Relaxed structures: Cu2Al3

Films of Cu2Al3 with (010) faces were cut to different thicknesses. Each has the bulk's composition, and bare surfaces. Indices refer to the conventional cell of the ordered crystal (P-1). On the cubic axes of the simpler crystal in which Al and Cu aren't told apart, (010) is of the type {331}. The in-plane lattice was held at the bulk's, and all atoms relaxed.

Cu2Al3 (C2/m), relaxed in PBEsol:
{"group": "C2/m", "cell": {"a": 9.004, "b": 2.801, "c": 6.332, "beta": 120.02}, "sites": [["Al", "2b", 0, 0.5, 0], ["Al", "4i", 0.1793, 0.5, 0.7681], ["Cu", "4i", 0.1053, 0, 0.3917]]}

The (010) surface of Cu2Al3 (C2/m), 4.4 Å film, relaxed in PBEsol:
5
Lattice="5.8136 -0.0003 0 -0.6747 2.7182 0 0 0 16.5814" pbc="T T F"
Al 0.291 1.515 6.551
Cu 2.474 0.614 7.511
Al 4.106 2.462 8.291
Cu 0.6 1.592 9.071
Al 2.783 0.691 10.031

The (010) surface of Cu2Al3 (C2/m), 8.7 Å film, relaxed in PBEsol:
10
Lattice="5.8136 -0.0003 0 -0.6747 2.7182 0 0 0 20.9557" pbc="T T F"
Al 0.474 1.561 6.536
Cu 2.48 0.615 7.668
Al 4.133 2.468 8.031
Cu 0.58 1.587 9.17
Al 2.796 0.694 10.141
Al 4.721 2.614 10.815
Cu 1.124 1.722 11.786
Al 3.385 0.84 12.925
Cu 5.037 2.693 13.287
Al 1.23 1.748 14.42

The (010) surface of Cu2Al3 (C2/m), 13.1 Å film, relaxed in PBEsol:
15
Lattice="5.8136 -0.0003 0 -0.6747 2.7182 0 0 0 25.3301" pbc="T T F"
Al 0.515 1.571 6.565
Cu 2.529 0.628 7.659
Al 4.172 2.478 8.05
Cu 0.593 1.59 9.197
Al 2.8 0.695 10.103
Al 4.75 2.622 10.859
Cu 1.114 1.719 11.873
Al 3.411 0.846 12.665
Cu 5.034 2.692 13.458
Al 1.397 1.79 14.471
Al 4.023 0.998 15.227
Cu 0.416 0.103 16.133
Al 1.975 1.933 17.28
Cu 4.294 1.065 17.671
Al 0.494 0.123 18.765

The (010) surface of Cu2Al3 (C2/m), 17.5 Å film, relaxed in PBEsol:
20
Lattice="5.8136 -0.0003 0 -0.6747 2.7182 0 0 0 29.7044" pbc="T T F"
Al 0.543 1.578 6.587
Cu 2.559 0.635 7.681
Al 4.203 2.486 8.078
Cu 0.621 1.597 9.209
Al 2.822 0.701 10.125
Al 4.784 2.63 10.876
Cu 1.143 1.727 11.883
Al 3.445 0.855 12.681
Cu 5.051 2.696 13.477
Al 1.396 1.789 14.449
Al 4.056 1.006 15.255
Cu 0.402 0.1 16.228
Al 2.007 1.941 17.023
Cu 4.31 1.069 17.822
Al 0.668 0.166 18.829
Al 2.631 2.095 19.579
Cu 4.831 1.198 20.495
Al 1.25 0.31 21.626
Cu 2.894 2.16 22.024
Al 4.91 1.218 23.117
